Relaxed structures: C3H5N9

Hydrostatic pressure was applied to C3H5N9. The atoms and the lattice relaxed at each pressure.

C3H5N9 (P-1), relaxed in r2SCAN+D3(BJ):
{"group": "P-1", "cell": {"a": 4.89, "b": 5.863, "c": 11.871, "alpha": 81.31, "beta": 88.93, "gamma": 75.56}, "sites": [["C", "2i", 0.3143, 0.0079, 0.242], ["C", "2i", 0.3229, 0.9579, 0.6158], ["C", "2i", 0.4898, 0.1155, 0.8402], ["H", "2i", 0.051, 0.2259, 0.5179], ["H", "2i", 0.1373, 0.1398, 0.1977], ["H", "2i", 0.2277, 0.8787, 0.2981], ["H", "2i", 0.2584, 0.7108, 0.0709], ["H", "2i", 0.2887, 0.3151, 0.6044], ["N", "2i", 0.1213, 0.2568, 0.9296], ["N", "2i", 0.2114, 0.1862, 0.5774], ["N", "2i", 0.2199, 0.1175, 0.85], ["N", "2i", 0.2429, 0.7723, 0.5867], ["N", "2i", 0.3176, 0.338, 0.9683], ["N", "2i", 0.407, 0.3725, 0.2905], ["N", "2i", 0.4156, 0.5763, 0.646], ["N", "2i", 0.4486, 0.7501, 0.0871], ["N", "2i", 0.4596, 0.1306, 0.3081]]}

C3H5N9 (P-1), relaxed in rVV10:
{"group": "P-1", "cell": {"a": 4.914, "b": 5.887, "c": 11.891, "alpha": 81.11, "beta": 88.81, "gamma": 75.91}, "sites": [["C", "2i", 0.3125, 0.0084, 0.2411], ["C", "2i", 0.3234, 0.9568, 0.6159], ["C", "2i", 0.4905, 0.1152, 0.841], ["H", "2i", 0.0491, 0.2252, 0.5178], ["H", "2i", 0.1368, 0.1407, 0.1961], ["H", "2i", 0.2236, 0.879, 0.2973], ["H", "2i", 0.258, 0.7075, 0.0705], ["H", "2i", 0.2883, 0.3157, 0.6043], ["N", "2i", 0.119, 0.2571, 0.9297], ["N", "2i", 0.2097, 0.1857, 0.5778], ["N", "2i", 0.2201, 0.1153, 0.8505], ["N", "2i", 0.2429, 0.7706, 0.5863], ["N", "2i", 0.3153, 0.3412, 0.9685], ["N", "2i", 0.4041, 0.3751, 0.2907], ["N", "2i", 0.4167, 0.5734, 0.6453], ["N", "2i", 0.449, 0.7476, 0.0868], ["N", "2i", 0.4577, 0.1313, 0.308]]}

C3H5N9 (P-1), relaxed in r2SCAN+D3(BJ)-ATM:
{"group": "P-1", "cell": {"a": 4.898, "b": 5.873, "c": 11.959, "alpha": 81.68, "beta": 89.03, "gamma": 75.63}, "sites": [["C", "2i", 0.3171, 0.0063, 0.2428], ["C", "2i", 0.3218, 0.9579, 0.6157], ["C", "2i", 0.4884, 0.116, 0.8396], ["H", "2i", 0.0524, 0.2246, 0.5181], ["H", "2i", 0.1393, 0.137, 0.1995], ["H", "2i", 0.2322, 0.8769, 0.2984], ["H", "2i", 0.2586, 0.7128, 0.0709], ["H", "2i", 0.2883, 0.3145, 0.6046], ["N", "2i", 0.1221, 0.2549, 0.9298], ["N", "2i", 0.2121, 0.1853, 0.5772], ["N", "2i", 0.2191, 0.1177, 0.8496], ["N", "2i", 0.2412, 0.7726, 0.5868], ["N", "2i", 0.3188, 0.335, 0.9687], ["N", "2i", 0.4114, 0.3707, 0.2906], ["N", "2i", 0.4119, 0.5776, 0.6461], ["N", "2i", 0.4487, 0.7516, 0.0872], ["N", "2i", 0.4623, 0.1296, 0.3083]]}

C3H5N9 (P-1), at 1.5 GPa, relaxed in r2SCAN+D3(BJ):
{"group": "P-1", "cell": {"a": 4.825, "b": 5.767, "c": 11.436, "alpha": 79.89, "beta": 88.75, "gamma": 73.58}, "sites": [["C", "2i", 0.2871, 0.0217, 0.2405], ["C", "2i", 0.3339, 0.9566, 0.615], ["C", "2i", 0.4934, 0.8901, 0.159], ["H", "2i", 0.0381, 0.2368, 0.5176], ["H", "2i", 0.109, 0.1634, 0.1913], ["H", "2i", 0.1955, 0.8919, 0.2981], ["H", "2i", 0.2501, 0.7018, 0.0729], ["H", "2i", 0.2912, 0.3209, 0.6024], ["N", "2i", 0.123, 0.2633, 0.9276], ["N", "2i", 0.2051, 0.1933, 0.5787], ["N", "2i", 0.2331, 0.1114, 0.8511], ["N", "2i", 0.2578, 0.769, 0.5847], ["N", "2i", 0.3155, 0.3525, 0.9646], ["N", "2i", 0.3658, 0.3892, 0.2947], ["N", "2i", 0.4329, 0.1405, 0.3099], ["N", "2i", 0.4414, 0.7433, 0.0889], ["N", "2i", 0.4491, 0.5636, 0.6418]]}

C3H5N9 (P-1), at 1.5 GPa, relaxed in rVV10:
{"group": "P-1", "cell": {"a": 4.857, "b": 5.799, "c": 11.458, "alpha": 79.88, "beta": 88.89, "gamma": 73.8}, "sites": [["C", "2i", 0.285, 0.0243, 0.2384], ["C", "2i", 0.3352, 0.9537, 0.6157], ["C", "2i", 0.4922, 0.8914, 0.1576], ["H", "2i", 0.0375, 0.2344, 0.5178], ["H", "2i", 0.1085, 0.1664, 0.1883], ["H", "2i", 0.1911, 0.8953, 0.296], ["H", "2i", 0.2501, 0.6983, 0.0726], ["H", "2i", 0.2919, 0.319, 0.6029], ["N", "2i", 0.1213, 0.2645, 0.9271], ["N", "2i", 0.2053, 0.1905, 0.5794], ["N", "2i", 0.2341, 0.1087, 0.8519], ["N", "2i", 0.2578, 0.766, 0.585], ["N", "2i", 0.3135, 0.357, 0.9639], ["N", "2i", 0.3635, 0.3931, 0.2938], ["N", "2i", 0.4307, 0.1431, 0.3089], ["N", "2i", 0.4418, 0.7408, 0.0887], ["N", "2i", 0.4495, 0.5596, 0.6422]]}

C3H5N9 (P-1), at 1.5 GPa, relaxed in r2SCAN+D3(BJ)-ATM:
{"group": "P-1", "cell": {"a": 4.831, "b": 5.777, "c": 11.477, "alpha": 80.13, "beta": 88.83, "gamma": 73.67}, "sites": [["C", "2i", 0.2891, 0.0207, 0.2407], ["C", "2i", 0.3333, 0.9564, 0.6151], ["C", "2i", 0.4945, 0.8896, 0.1591], ["H", "2i", 0.0393, 0.2356, 0.5178], ["H", "2i", 0.1109, 0.1615, 0.192], ["H", "2i", 0.1981, 0.8912, 0.298], ["H", "2i", 0.2506, 0.7025, 0.0727], ["H", "2i", 0.2915, 0.3199, 0.6026], ["N", "2i", 0.1234, 0.2625, 0.928], ["N", "2i", 0.2057, 0.1923, 0.5788], ["N", "2i", 0.2325, 0.1117, 0.8511], ["N", "2i", 0.257, 0.7691, 0.5848], ["N", "2i", 0.3161, 0.3511, 0.9651], ["N", "2i", 0.3688, 0.3879, 0.2944], ["N", "2i", 0.4348, 0.1399, 0.3097], ["N", "2i", 0.4418, 0.7438, 0.0888], ["N", "2i", 0.4467, 0.5646, 0.6421]]}

C3H5N9 (P-1), at 3 GPa, relaxed in r2SCAN+D3(BJ):
{"group": "P-1", "cell": {"a": 4.782, "b": 5.706, "c": 11.173, "alpha": 79.25, "beta": 89.09, "gamma": 72.2}, "sites": [["C", "2i", 0.2677, 0.0319, 0.2382], ["C", "2i", 0.3417, 0.9552, 0.6149], ["C", "2i", 0.4808, 0.894, 0.1578], ["H", "2i", 0.0288, 0.2436, 0.518], ["H", "2i", 0.088, 0.1802, 0.1857], ["H", "2i", 0.1736, 0.9022, 0.2964], ["H", "2i", 0.2438, 0.6938, 0.0748], ["H", "2i", 0.2921, 0.3242, 0.602], ["N", "2i", 0.1255, 0.2681, 0.9259], ["N", "2i", 0.202, 0.1973, 0.5799], ["N", "2i", 0.2438, 0.1062, 0.8526], ["N", "2i", 0.2678, 0.7667, 0.5834], ["N", "2i", 0.3147, 0.3647, 0.9608], ["N", "2i", 0.338, 0.4007, 0.2971], ["N", "2i", 0.4146, 0.1478, 0.3103], ["N", "2i", 0.4363, 0.7365, 0.0909], ["N", "2i", 0.4714, 0.555, 0.639]]}

C3H5N9 (P-1), at 3 GPa, relaxed in rVV10:
{"group": "P-1", "cell": {"a": 4.814, "b": 5.742, "c": 11.211, "alpha": 79.48, "beta": 89.47, "gamma": 71.99}, "sites": [["C", "2i", 0.2623, 0.0372, 0.2359], ["C", "2i", 0.3447, 0.9511, 0.6158], ["C", "2i", 0.477, 0.8968, 0.1565], ["H", "2i", 0.0283, 0.2411, 0.5186], ["H", "2i", 0.083, 0.1862, 0.1825], ["H", "2i", 0.1669, 0.9088, 0.2937], ["H", "2i", 0.2427, 0.6907, 0.0751], ["H", "2i", 0.2938, 0.3213, 0.6029], ["N", "2i", 0.1256, 0.2689, 0.925], ["N", "2i", 0.2033, 0.1938, 0.5809], ["N", "2i", 0.2477, 0.1019, 0.8535], ["N", "2i", 0.269, 0.7629, 0.5841], ["N", "2i", 0.3136, 0.3696, 0.9592], ["N", "2i", 0.3323, 0.4071, 0.2961], ["N", "2i", 0.4092, 0.1526, 0.3092], ["N", "2i", 0.4352, 0.7344, 0.0913], ["N", "2i", 0.4741, 0.5494, 0.6397]]}

C3H5N9 (P-1), at 3 GPa, relaxed in r2SCAN+D3(BJ)-ATM:
{"group": "P-1", "cell": {"a": 4.786, "b": 5.714, "c": 11.208, "alpha": 79.36, "beta": 89.07, "gamma": 72.31}, "sites": [["C", "2i", 0.2699, 0.0309, 0.2385], ["C", "2i", 0.3409, 0.9551, 0.6149], ["C", "2i", 0.4822, 0.8935, 0.158], ["H", "2i", 0.0301, 0.2427, 0.5179], ["H", "2i", 0.0903, 0.1783, 0.1864], ["H", "2i", 0.1762, 0.9013, 0.2966], ["H", "2i", 0.2443, 0.6951, 0.0744], ["H", "2i", 0.2923, 0.3236, 0.6021], ["N", "2i", 0.1253, 0.2677, 0.9261], ["N", "2i", 0.2027, 0.1966, 0.5796], ["N", "2i", 0.2424, 0.1072, 0.8523], ["N", "2i", 0.2667, 0.7668, 0.5837], ["N", "2i", 0.3151, 0.3629, 0.9614], ["N", "2i", 0.3414, 0.3996, 0.2966], ["N", "2i", 0.4166, 0.1472, 0.3101], ["N", "2i", 0.4366, 0.7377, 0.0905], ["N", "2i", 0.4687, 0.5559, 0.6396]]}

C3H5N9 (P-1), at 4.5 GPa, relaxed in r2SCAN+D3(BJ):
{"group": "P-1", "cell": {"a": 4.747, "b": 5.656, "c": 10.985, "alpha": 78.6, "beta": 89.12, "gamma": 71.51}, "sites": [["C", "2i", 0.2559, 0.0374, 0.2369], ["C", "2i", 0.3455, 0.9552, 0.6149], ["C", "2i", 0.4734, 0.8961, 0.1569], ["H", "2i", 0.022, 0.2487, 0.518], ["H", "2i", 0.0751, 0.1899, 0.1822], ["H", "2i", 0.1605, 0.9066, 0.2957], ["H", "2i", 0.2396, 0.6892, 0.0756], ["H", "2i", 0.2906, 0.328, 0.602], ["N", "2i", 0.1259, 0.2712, 0.9251], ["N", "2i", 0.1989, 0.2009, 0.5806], ["N", "2i", 0.2495, 0.1032, 0.8538], ["N", "2i", 0.2729, 0.7654, 0.5829], ["N", "2i", 0.3133, 0.3722, 0.9586], ["N", "2i", 0.3209, 0.4073, 0.2988], ["N", "2i", 0.4037, 0.1514, 0.3106], ["N", "2i", 0.4336, 0.7323, 0.092], ["N", "2i", 0.4849, 0.5498, 0.6373]]}

C3H5N9 (P-1), at 4.5 GPa, relaxed in rVV10:
{"group": "P-1", "cell": {"a": 4.781, "b": 5.694, "c": 11.015, "alpha": 78.81, "beta": 89.42, "gamma": 71.46}, "sites": [["C", "2i", 0.2511, 0.0413, 0.2349], ["C", "2i", 0.3481, 0.9521, 0.6157], ["C", "2i", 0.4696, 0.8986, 0.1556], ["H", "2i", 0.0221, 0.2464, 0.5188], ["H", "2i", 0.0706, 0.1941, 0.1796], ["H", "2i", 0.1546, 0.9115, 0.2934], ["H", "2i", 0.2389, 0.6858, 0.0761], ["H", "2i", 0.2927, 0.3257, 0.6028], ["N", "2i", 0.1267, 0.271, 0.9245], ["N", "2i", 0.1999, 0.1981, 0.5819], ["N", "2i", 0.2541, 0.0981, 0.8552], ["N", "2i", 0.2735, 0.7629, 0.5834], ["N", "2i", 0.3123, 0.377, 0.9568], ["N", "2i", 0.3158, 0.4119, 0.2986], ["N", "2i", 0.3989, 0.1548, 0.31], ["N", "2i", 0.4327, 0.7295, 0.0927], ["N", "2i", 0.4869, 0.5459, 0.6374]]}

C3H5N9 (P-1), at 4.5 GPa, relaxed in r2SCAN+D3(BJ)-ATM:
{"group": "P-1", "cell": {"a": 4.751, "b": 5.663, "c": 11.012, "alpha": 78.71, "beta": 89.12, "gamma": 71.62}, "sites": [["C", "2i", 0.2575, 0.0367, 0.237], ["C", "2i", 0.3451, 0.955, 0.6149], ["C", "2i", 0.4744, 0.8959, 0.157], ["H", "2i", 0.0233, 0.2478, 0.5181], ["H", "2i", 0.0768, 0.1886, 0.1827], ["H", "2i", 0.1622, 0.9062, 0.2957], ["H", "2i", 0.2398, 0.6901, 0.0754], ["H", "2i", 0.2913, 0.3272, 0.602], ["N", "2i", 0.1261, 0.2706, 0.9253], ["N", "2i", 0.1997, 0.2002, 0.5805], ["N", "2i", 0.2488, 0.1036, 0.8537], ["N", "2i", 0.2723, 0.7655, 0.583], ["N", "2i", 0.3139, 0.3709, 0.959], ["N", "2i", 0.3234, 0.4065, 0.2985], ["N", "2i", 0.4052, 0.1511, 0.3105], ["N", "2i", 0.4336, 0.7331, 0.0918], ["N", "2i", 0.4829, 0.5505, 0.6376]]}
